Relaxed structures: Sc2Ir5P2

In Sc2Ir5P2, one Ir atom in 20 (14-fold site) was replaced by Ag, Pt or Au. All runs used one cell of 36 atoms, in which the atoms and the lattice relaxed.

Sc2Ir5P2 (P4/mmm), relaxed in r2SCAN:
{"group": "P4/mmm", "cell": {"a": 4.005, "c": 8.435}, "sites": [["Ir", "1a", 0, 0, 0], ["Ir", "4i", 0, 0.5, 0.2374], ["P", "2g", 0, 0, 0.3689], ["Sc", "1c", 0.5, 0.5, 0], ["Sc", "1d", 0.5, 0.5, 0.5]]}

Sc2Ir5P2 (P4/mmm), relaxed in PBEsol:
{"group": "P4/mmm", "cell": {"a": 3.984, "c": 8.405}, "sites": [["Ir", "1c", 0.5, 0.5, 0], ["Ir", "4i", 0, 0.5, 0.2359], ["P", "2h", 0.5, 0.5, 0.3693], ["Sc", "1a", 0, 0, 0], ["Sc", "1b", 0, 0, 0.5]]}

Sc2Ir5P2 (P4/mmm), relaxed in HSE06:
{"group": "P4/mmm", "cell": {"a": 3.994, "c": 8.396}, "sites": [["Ir", "1c", 0.5, 0.5, 0], ["Ir", "4i", 0, 0.5, 0.2374], ["P", "2h", 0.5, 0.5, 0.3687], ["Sc", "1a", 0, 0, 0], ["Sc", "1b", 0, 0, 0.5]]}

Ag substituting for Ir (14-fold site) in Sc2Ir5P2 (P4/mmm), 1 in 20, relaxed in r2SCAN:
{"group": "I4/mmm", "cell": {"a": 8.048, "c": 16.832}, "sites": [["Ag", "2a", 0, 0, 0], ["Ir", "2b", 0, 0, 0.5], ["Ir", "4c", 0, 0.5, 0], ["Ir", "16n", 0, 0.25, 0.3807], ["Ir", "16n", 0, 0.2514, 0.1202], ["P", "4e", 0, 0, 0.1838], ["P", "4e", 0, 0, 0.3153], ["P", "8g", 0, 0.5, 0.1841], ["Sc", "8f", 0.25, 0.25, 0.25], ["Sc", "8h", 0.2446, 0.2446, 0.5]]}

Ag substituting for Ir (14-fold site) in Sc2Ir5P2 (P4/mmm), 1 in 20, relaxed in PBEsol:
{"group": "I4/mmm", "cell": {"a": 8.003, "c": 16.771}, "sites": [["Ag", "2b", 0, 0, 0.5], ["Ir", "2a", 0, 0, 0], ["Ir", "4c", 0, 0.5, 0], ["Ir", "16n", 0, 0.25, 0.1185], ["Ir", "16n", 0, 0.2515, 0.3806], ["P", "4e", 0, 0, 0.1849], ["P", "4e", 0, 0, 0.316], ["P", "8g", 0, 0.5, 0.1844], ["Sc", "8f", 0.25, 0.25, 0.25], ["Sc", "8h", 0.2451, 0.2451, 0]]}

Ag substituting for Ir (14-fold site) in Sc2Ir5P2 (P4/mmm), 1 in 20, relaxed in HSE06:
{"group": "I4/mmm", "cell": {"a": 8.027, "c": 16.759}, "sites": [["Ag", "2a", 0, 0, 0], ["Ir", "2b", 0, 0, 0.5], ["Ir", "4c", 0, 0.5, 0], ["Ir", "16n", 0, 0.25, 0.3806], ["Ir", "16n", 0, 0.2513, 0.1206], ["P", "4e", 0, 0, 0.1838], ["P", "4e", 0, 0, 0.3154], ["P", "8g", 0, 0.5, 0.1839], ["Sc", "8f", 0.25, 0.25, 0.25], ["Sc", "8h", 0.2445, 0.2445, 0.5]]}

Pt substituting for Ir (14-fold site) in Sc2Ir5P2 (P4/mmm), 1 in 20, relaxed in r2SCAN:
{"group": "I4/mmm", "cell": {"a": 8.025, "c": 16.85}, "sites": [["Ir", "2a", 0, 0, 0], ["Ir", "4c", 0, 0.5, 0], ["Ir", "16n", 0, 0.2499, 0.119], ["Ir", "16n", 0, 0.2505, 0.3806], ["P", "4e", 0, 0, 0.1843], ["P", "4e", 0, 0, 0.3154], ["P", "8g", 0, 0.5, 0.1842], ["Pt", "2b", 0, 0, 0.5], ["Sc", "8f", 0.25, 0.25, 0.25], ["Sc", "8h", 0.248, 0.248, 0]]}

Pt substituting for Ir (14-fold site) in Sc2Ir5P2 (P4/mmm), 1 in 20, relaxed in PBEsol:
{"group": "I4/mmm", "cell": {"a": 7.982, "c": 16.792}, "sites": [["Ir", "2a", 0, 0, 0], ["Ir", "4c", 0, 0.5, 0], ["Ir", "16n", 0, 0.2499, 0.1182], ["Ir", "16n", 0, 0.2505, 0.3814], ["P", "4e", 0, 0, 0.1845], ["P", "4e", 0, 0, 0.3152], ["P", "8g", 0, 0.5, 0.1845], ["Pt", "2b", 0, 0, 0.5], ["Sc", "8f", 0.25, 0.25, 0.25], ["Sc", "8h", 0.2481, 0.2481, 0]]}

Pt substituting for Ir (14-fold site) in Sc2Ir5P2 (P4/mmm), 1 in 20, relaxed in HSE06:
{"group": "I4/mmm", "cell": {"a": 8.004, "c": 16.771}, "sites": [["Ir", "2a", 0, 0, 0], ["Ir", "4c", 0, 0.5, 0], ["Ir", "16n", 0, 0.2499, 0.1191], ["Ir", "16n", 0, 0.2505, 0.3805], ["P", "4e", 0, 0, 0.1843], ["P", "4e", 0, 0, 0.3156], ["P", "8g", 0, 0.5, 0.1841], ["Pt", "2b", 0, 0, 0.5], ["Sc", "8f", 0.25, 0.25, 0.25], ["Sc", "8h", 0.2479, 0.2479, 0]]}

Au substituting for Ir (14-fold site) in Sc2Ir5P2 (P4/mmm), 1 in 20, relaxed in r2SCAN:
{"group": "I4/mmm", "cell": {"a": 8.04, "c": 16.854}, "sites": [["Au", "2b", 0, 0, 0.5], ["Ir", "2a", 0, 0, 0], ["Ir", "4c", 0, 0.5, 0], ["Ir", "16n", 0, 0.2501, 0.1191], ["Ir", "16n", 0, 0.2512, 0.3798], ["P", "4e", 0, 0, 0.1843], ["P", "4e", 0, 0, 0.3151], ["P", "8g", 0, 0.5, 0.1842], ["Sc", "8f", 0.25, 0.25, 0.25], ["Sc", "8h", 0.2452, 0.2452, 0]]}

Au substituting for Ir (14-fold site) in Sc2Ir5P2 (P4/mmm), 1 in 20, relaxed in PBEsol:
{"group": "I4/mmm", "cell": {"a": 7.997, "c": 16.793}, "sites": [["Au", "2b", 0, 0, 0.5], ["Ir", "2a", 0, 0, 0], ["Ir", "4c", 0, 0.5, 0], ["Ir", "16n", 0, 0.25, 0.1184], ["Ir", "16n", 0, 0.2513, 0.3806], ["P", "4e", 0, 0, 0.1845], ["P", "4e", 0, 0, 0.315], ["P", "8g", 0, 0.5, 0.1845], ["Sc", "8f", 0.25, 0.25, 0.25], ["Sc", "8h", 0.2456, 0.2456, 0]]}

Au substituting for Ir (14-fold site) in Sc2Ir5P2 (P4/mmm), 1 in 20, relaxed in HSE06:
{"group": "I4/mmm", "cell": {"a": 8.02, "c": 16.779}, "sites": [["Au", "2a", 0, 0, 0], ["Ir", "2b", 0, 0, 0.5], ["Ir", "4c", 0, 0.5, 0], ["Ir", "16n", 0, 0.2501, 0.3807], ["Ir", "16n", 0, 0.2511, 0.1205], ["P", "4e", 0, 0, 0.1848], ["P", "4e", 0, 0, 0.3158], ["P", "8g", 0, 0.5, 0.184], ["Sc", "8f", 0.25, 0.25, 0.25], ["Sc", "8h", 0.2451, 0.2451, 0.5]]}
